Magnetic moments of LiScVO4 (Imma)

The starting structure is Materials Project mp-754728.

VASP relaxed the atoms and the lattice in PBE+U, with PBE PAW potentials (Li_sv, O, Sc_sv, V_pv), a 520 eV cutoff, Gaussian smearing of 0.05 eV, U = 3.25 eV on V d and 5×5×5 k-points along the computed cell's own vectors. r2SCAN was run once at that geometry, with no U, from the same starting spins. The spins are collinear and spin–orbit coupling is left out, so no moment has an orbital part. An atom's moment is the part within a sphere round it, so the atoms' moments needn't add up to the cell's. In a test, such moments on V to Ni lay typically 0.2 to 0.4 μB from measured ordered moments. In a test, a search of spin orders like the one below ended with antiparallel spins for three in four known antiferromagnets, and with parallel ones for seven in eight ferromagnets.

Computing times, on virtual CPUs of a shared server
Method | k-points | Work | Runs | Total CPU time
PBE+U (VASP) | 5×5×5 | 1 cell of 14 atoms, relaxed | 7 | 3.1 h
r2SCAN (VASP) | 5×5×5 | 1 cell of 14 atoms, fixed geometry | 1 | 44 min
A total includes any relaxation, mostly from another method's geometry, and further runs for band edges, spin states, other properties or references, whose cells and meshes can differ.

The PBE+U formation energy is against the pure elements, each relaxed by the same method but with no U on V. It includes the fitted corrections of Wang et al. (2021) that the Materials Project uses: −0.687 eV for each O and −1.700 eV for each V. In a test on known compounds, such values lay typically 0.05 eV per atom from measured enthalpies, and over 0.18 in one case of ten. It doesn't show whether the crystal is stable against other compounds.

The crystal is orthorhombic (Imma). Its 14-atom cell in extended XYZ format, in Å:
14
Lattice="-2.9932 3.1447 4.248 2.9932 -3.1447 4.248 2.9932 3.1447 -4.248" pbc="T T T"
Li 0 1.572 1.007
Li 2.993 1.572 3.241
O 1.403 1.572 4.46
O 4.396 1.572 -0.212
O -1.403 1.572 4.46
O 1.59 1.572 -0.212
O 0 3.36 2.163
O 2.993 2.93 -2.085
O 0 0.215 6.333
O 2.993 -0.215 2.085
Sc 0 0 4.248
Sc 2.993 0 0
V 1.497 1.572 -2.124
V 1.497 -1.572 2.124

Spin moments in μB, in the same order of atoms:
PBE+U: 0.00 0.00 −0.03 0.03 0.03 −0.03 0.00 0.00 0.00 0.00 0.00 0.00 0.98 −0.98
r2SCAN: 0.00 0.00 −0.03 0.03 0.03 −0.03 0.00 0.00 0.00 0.00 0.00 0.00 0.94 −0.94

Property | Method and value
Net spin moment of the 14-atom cell | PBE+U gives 0.00 μB, r2SCAN gives 0.00 μB
Formation energy | PBE+U gives −3.000 eV/atom
Volume | PBE+U gives 11.42 Å³ per atom

In PBE+U the state given has antiparallel spins that cancel, and a gap at the computed k-points. Its spins started with sizes of 3 μB on V. The crystal was first relaxed from a start with parallel spins, and two other patterns of signs were then tried at that geometry. The lower lay 2 meV per atom of V below the first state, so it was relaxed in its turn and is the one given. The first had parallel spins, with a net moment of 2.00 μB for this cell. So small a difference leaves the true order open. The relaxation kept the symmetry of the atoms and their starting spins. Any distortions of under 0.02 Å were then averaged out.